Relaxed structures: MgScCuZn

In MgScCuZn, every Sc atom was replaced by Li, Ti, Y or Zr. Each began in the structure of MgScCuZn, and the atoms and the lattice relaxed within its symmetry.

MgScCuZn (F-43m), relaxed in LDA (VASP):
{"group": "F-43m", "cell": {"a": 6.314}, "sites": [["Cu", "4c", 0.25, 0.25, 0.25], ["Mg", "4b", 0, 0, 0.5], ["Sc", "4a", 0, 0, 0], ["Zn", "4d", 0.25, 0.25, 0.75]]}

MgScCuZn (F-43m), relaxed in vdW-DF3-opt1 (Quantum ESPRESSO):
{"group": "F-43m", "cell": {"a": 6.379}, "sites": [["Cu", "4c", 0.25, 0.25, 0.25], ["Mg", "4b", 0, 0, 0.5], ["Sc", "4a", 0, 0, 0], ["Zn", "4d", 0.25, 0.25, 0.75]]}

MgScCuZn (F-43m), relaxed in HSE06 (our DFT code):
{"group": "F-43m", "cell": {"a": 6.498}, "sites": [["Cu", "4c", 0.25, 0.25, 0.25], ["Mg", "4b", 0, 0, 0.5], ["Sc", "4a", 0, 0, 0], ["Zn", "4d", 0.25, 0.25, 0.75]]}

MgScCuZn (F-43m), relaxed in HISS (our DFT code):
{"group": "F-43m", "cell": {"a": 6.492}, "sites": [["Cu", "4c", 0.25, 0.25, 0.25], ["Mg", "4b", 0, 0, 0.5], ["Sc", "4a", 0, 0, 0], ["Zn", "4d", 0.25, 0.25, 0.75]]}

MgScCuZn (F-43m), relaxed in WC (SIESTA):
{"group": "F-43m", "cell": {"a": 6.364}, "sites": [["Cu", "4c", 0.25, 0.25, 0.25], ["Mg", "4b", 0, 0, 0.5], ["Sc", "4a", 0, 0, 0], ["Zn", "4d", 0.25, 0.25, 0.75]]}

MgLiCuZn (F-43m), unstable to distortion according to a learned potential, relaxed in PBEsol (our DFT code):
{"group": "F-43m", "cell": {"a": 6.18}, "sites": [["Cu", "4c", 0.25, 0.25, 0.25], ["Li", "4a", 0, 0, 0], ["Mg", "4b", 0, 0, 0.5], ["Zn", "4d", 0.25, 0.25, 0.75]]}

MgLiCuZn (F-43m), unstable to distortion according to a learned potential, relaxed in LDA (VASP):
{"group": "F-43m", "cell": {"a": 6.09}, "sites": [["Cu", "4c", 0.25, 0.25, 0.25], ["Li", "4a", 0, 0, 0], ["Mg", "4b", 0, 0, 0.5], ["Zn", "4d", 0.25, 0.25, 0.75]]}

MgLiCuZn (F-43m), unstable to distortion according to a learned potential, relaxed in vdW-DF3-opt1 (Quantum ESPRESSO):
{"group": "F-43m", "cell": {"a": 6.165}, "sites": [["Cu", "4c", 0.25, 0.25, 0.25], ["Li", "4a", 0, 0, 0], ["Mg", "4b", 0, 0, 0.5], ["Zn", "4d", 0.25, 0.25, 0.75]]}

MgLiCuZn (F-43m), unstable to distortion according to a learned potential, relaxed in HSE06 (our DFT code):
{"group": "F-43m", "cell": {"a": 6.288}, "sites": [["Cu", "4c", 0.25, 0.25, 0.25], ["Li", "4a", 0, 0, 0], ["Mg", "4b", 0, 0, 0.5], ["Zn", "4d", 0.25, 0.25, 0.75]]}

MgLiCuZn (F-43m), unstable to distortion according to a learned potential, relaxed in HISS (our DFT code):
{"group": "F-43m", "cell": {"a": 6.286}, "sites": [["Cu", "4c", 0.25, 0.25, 0.25], ["Li", "4a", 0, 0, 0], ["Mg", "4b", 0, 0, 0.5], ["Zn", "4d", 0.25, 0.25, 0.75]]}

MgLiCuZn (F-43m), unstable to distortion according to a learned potential, relaxed in WC (SIESTA):
{"group": "F-43m", "cell": {"a": 6.125}, "sites": [["Cu", "4c", 0.25, 0.25, 0.25], ["Li", "4a", 0, 0, 0], ["Mg", "4b", 0, 0, 0.5], ["Zn", "4d", 0.25, 0.25, 0.75]]}

MgTiCuZn (F-43m), relaxed in LDA (VASP):
{"group": "F-43m", "cell": {"a": 6.117}, "sites": [["Cu", "4c", 0.25, 0.25, 0.25], ["Mg", "4b", 0, 0, 0.5], ["Ti", "4a", 0, 0, 0], ["Zn", "4d", 0.25, 0.25, 0.75]]}

MgTiCuZn (F-43m), relaxed in vdW-DF3-opt1 (Quantum ESPRESSO):
{"group": "F-43m", "cell": {"a": 6.179}, "sites": [["Cu", "4c", 0.25, 0.25, 0.25], ["Mg", "4b", 0, 0, 0.5], ["Ti", "4a", 0, 0, 0], ["Zn", "4d", 0.25, 0.25, 0.75]]}

MgTiCuZn (F-43m), relaxed in HSE06 (our DFT code):
{"group": "F-43m", "cell": {"a": 6.259}, "sites": [["Cu", "4c", 0.25, 0.25, 0.25], ["Mg", "4b", 0, 0, 0.5], ["Ti", "4a", 0, 0, 0], ["Zn", "4d", 0.25, 0.25, 0.75]]}

MgTiCuZn (F-43m), relaxed in HISS (our DFT code):
{"group": "F-43m", "cell": {"a": 6.243}, "sites": [["Cu", "4c", 0.25, 0.25, 0.25], ["Mg", "4b", 0, 0, 0.5], ["Ti", "4a", 0, 0, 0], ["Zn", "4d", 0.25, 0.25, 0.75]]}

MgYCuZn (F-43m), relaxed in PBEsol (our DFT code):
{"group": "F-43m", "cell": {"a": 6.642}, "sites": [["Cu", "4c", 0.25, 0.25, 0.25], ["Mg", "4b", 0, 0, 0.5], ["Y", "4a", 0, 0, 0], ["Zn", "4d", 0.25, 0.25, 0.75]]}

MgYCuZn (F-43m), relaxed in LDA (VASP):
{"group": "F-43m", "cell": {"a": 6.56}, "sites": [["Cu", "4c", 0.25, 0.25, 0.25], ["Mg", "4b", 0, 0, 0.5], ["Y", "4a", 0, 0, 0], ["Zn", "4d", 0.25, 0.25, 0.75]]}

MgYCuZn (F-43m), relaxed in vdW-DF3-opt1 (Quantum ESPRESSO):
{"group": "F-43m", "cell": {"a": 6.631}, "sites": [["Cu", "4c", 0.25, 0.25, 0.25], ["Mg", "4b", 0, 0, 0.5], ["Y", "4a", 0, 0, 0], ["Zn", "4d", 0.25, 0.25, 0.75]]}

MgYCuZn (F-43m), relaxed in HSE06 (our DFT code):
{"group": "F-43m", "cell": {"a": 6.757}, "sites": [["Cu", "4c", 0.25, 0.25, 0.25], ["Mg", "4b", 0, 0, 0.5], ["Y", "4a", 0, 0, 0], ["Zn", "4d", 0.25, 0.25, 0.75]]}

MgYCuZn (F-43m), relaxed in HISS (our DFT code):
{"group": "F-43m", "cell": {"a": 6.757}, "sites": [["Cu", "4c", 0.25, 0.25, 0.25], ["Mg", "4b", 0, 0, 0.5], ["Y", "4a", 0, 0, 0], ["Zn", "4d", 0.25, 0.25, 0.75]]}

MgYCuZn (F-43m), relaxed in WC (SIESTA):
{"group": "F-43m", "cell": {"a": 6.587}, "sites": [["Cu", "4c", 0.25, 0.25, 0.25], ["Mg", "4b", 0, 0, 0.5], ["Y", "4a", 0, 0, 0], ["Zn", "4d", 0.25, 0.25, 0.75]]}

MgZrCuZn (F-43m), relaxed in PBEsol (our DFT code):
{"group": "F-43m", "cell": {"a": 6.393}, "sites": [["Cu", "4c", 0.25, 0.25, 0.25], ["Mg", "4b", 0, 0, 0.5], ["Zn", "4d", 0.25, 0.25, 0.75], ["Zr", "4a", 0, 0, 0]]}

MgZrCuZn (F-43m), relaxed in LDA (VASP):
{"group": "F-43m", "cell": {"a": 6.328}, "sites": [["Cu", "4c", 0.25, 0.25, 0.25], ["Mg", "4b", 0, 0, 0.5], ["Zn", "4d", 0.25, 0.25, 0.75], ["Zr", "4a", 0, 0, 0]]}

MgZrCuZn (F-43m), relaxed in vdW-DF3-opt1 (Quantum ESPRESSO):
{"group": "F-43m", "cell": {"a": 6.388}, "sites": [["Cu", "4c", 0.25, 0.25, 0.25], ["Mg", "4b", 0, 0, 0.5], ["Zn", "4d", 0.25, 0.25, 0.75], ["Zr", "4a", 0, 0, 0]]}

MgZrCuZn (F-43m), relaxed in HSE06 (our DFT code):
{"group": "F-43m", "cell": {"a": 6.47}, "sites": [["Cu", "4c", 0.25, 0.25, 0.25], ["Mg", "4b", 0, 0, 0.5], ["Zn", "4d", 0.25, 0.25, 0.75], ["Zr", "4a", 0, 0, 0]]}

MgZrCuZn (F-43m), relaxed in HISS (our DFT code):
{"group": "F-43m", "cell": {"a": 6.46}, "sites": [["Cu", "4c", 0.25, 0.25, 0.25], ["Mg", "4b", 0, 0, 0.5], ["Zn", "4d", 0.25, 0.25, 0.75], ["Zr", "4a", 0, 0, 0]]}

MgZrCuZn (F-43m), relaxed in WC (SIESTA):
{"group": "F-43m", "cell": {"a": 6.367}, "sites": [["Cu", "4c", 0.25, 0.25, 0.25], ["Mg", "4b", 0, 0, 0.5], ["Zn", "4d", 0.25, 0.25, 0.75], ["Zr", "4a", 0, 0, 0]]}

MgYCuZn (F-43m), held on the lattice of MgScCuZn, relaxed in r2SCAN (our DFT code):
{"group": "F-43m", "cell": {"a": 6.438}, "sites": [["Cu", "4c", 0.25, 0.25, 0.25], ["Mg", "4b", 0, 0, 0.5], ["Y", "4a", 0, 0, 0], ["Zn", "4d", 0.25, 0.25, 0.75]]}

MgYCuZn (F-43m), held on the lattice of MgScCuZn, relaxed in PBEsol (our DFT code):
{"group": "F-43m", "cell": {"a": 6.395}, "sites": [["Cu", "4c", 0.25, 0.25, 0.25], ["Mg", "4b", 0, 0, 0.5], ["Y", "4a", 0, 0, 0], ["Zn", "4d", 0.25, 0.25, 0.75]]}

MgYCuZn (F-43m), held on the lattice of MgScCuZn, relaxed in LDA (VASP):
{"group": "F-43m", "cell": {"a": 6.315}, "sites": [["Cu", "4c", 0.25, 0.25, 0.25], ["Mg", "4b", 0, 0, 0.5], ["Y", "4a", 0, 0, 0], ["Zn", "4d", 0.25, 0.25, 0.75]]}

MgYCuZn (F-43m), held on the lattice of MgScCuZn, relaxed in vdW-DF3-opt1 (Quantum ESPRESSO):
{"group": "F-43m", "cell": {"a": 6.379}, "sites": [["Cu", "4c", 0.25, 0.25, 0.25], ["Mg", "4b", 0, 0, 0.5], ["Y", "4a", 0, 0, 0], ["Zn", "4d", 0.25, 0.25, 0.75]]}

MgYCuZn (F-43m), held on the lattice of MgScCuZn, relaxed in HSE06 (our DFT code):
{"group": "F-43m", "cell": {"a": 6.498}, "sites": [["Cu", "4c", 0.25, 0.25, 0.25], ["Mg", "4b", 0, 0, 0.5], ["Y", "4a", 0, 0, 0], ["Zn", "4d", 0.25, 0.25, 0.75]]}

MgYCuZn (F-43m), held on the lattice of MgScCuZn, relaxed in HISS (our DFT code):
{"group": "F-43m", "cell": {"a": 6.492}, "sites": [["Cu", "4c", 0.25, 0.25, 0.25], ["Mg", "4b", 0, 0, 0.5], ["Y", "4a", 0, 0, 0], ["Zn", "4d", 0.25, 0.25, 0.75]]}

MgYCuZn (F-43m), held on the lattice of MgScCuZn, relaxed in WC (SIESTA):
{"group": "F-43m", "cell": {"a": 6.365}, "sites": [["Cu", "4c", 0.25, 0.25, 0.25], ["Mg", "4b", 0, 0, 0.5], ["Y", "4a", 0, 0, 0], ["Zn", "4d", 0.25, 0.25, 0.75]]}
